YTeBr (P4/nmm)

YTeBr was built from YTeCl (P4/nmm) by replacing Cl by Br.

Method
r2SCAN: meta-GGA DFT (VASP), gave the structure
HSE06: hybrid DFT (VASP), at the r2SCAN geometry

Computing times, on virtual CPUs of a shared Intel Xeon server
Method | k-points | One run
r2SCAN (VASP) | 6×6×3 | 1.8 min on 1 CPU
MS2 (VASP) | 6×6×3 | 2.9 min on 1 CPU
HSEsol (VASP) | 3×3×2 | 4.8 min on 1 CPU
HSE06 (VASP) | 3×3×2 | 5.2 min on 1 CPU
One run is the wall time to compute the 6-atom cell from scratch, at fixed geometry with those k-points, plus any analysis of its bands, orbitals and charges, which differs between methods.

Spin-orbit coupling is left out of the properties listed below, though the crystal holds Te. The formation energy's elemental references include the Br2 molecule. For the thermal conductivity, force constants were fitted to randomly displaced supercells, with k-meshes of their own, for the phonons' Boltzmann equation with three-phonon, four-phonon and isotope scattering. The crystal is perfect, ordered and at its 0 K volume, and conduction and scattering by electrons are left out. With r2SCAN or PBEsol, half of about 90 measured crystals came within a fifth and nine in ten within a factor of 2, not counting the softest and most anharmonic, for which no value is given. Heat that tunnels between modes is added, by Wigner's formula. Where no program gave Born charges under r2SCAN, PBEsol's were used, which in eleven tests changed a value by up to 4%. A learned potential lacks long-range dipole forces, and is typically 10 to 25% from DFT.

Properties
Property | r2SCAN | HSE06
Band gap (eV) | 1.09 | 1.38
Formation energy (eV/atom) | −1.808 | n/a
Volume per atom (Å³) | 27.83 | n/a
Mean lattice thermal conductivity at 300 K (W/(m K)) | 1.76 | n/a

In r2SCAN the gap is direct; the valence edge is mainly Te p; the conduction edge is mainly Y d. PBEsol in the program VASP disagrees on the band gap, giving 0.56 eV. VdW-DF-cx in the program Quantum ESPRESSO disagrees on the band gap, giving 0.61 eV.

Stability
At 0 K, r2SCAN finds no imaginary vibration at the zone centre.

Structure
The crystal is tetragonal, P4/nmm (No. 129, origin choice 1), with a = 4.529 Å, c = 8.143 Å. Its sites are Br 2a (0, 0, 0); Y 2c (1/2, 0, 0.250); Te 2c (0, 1/2, 0.367).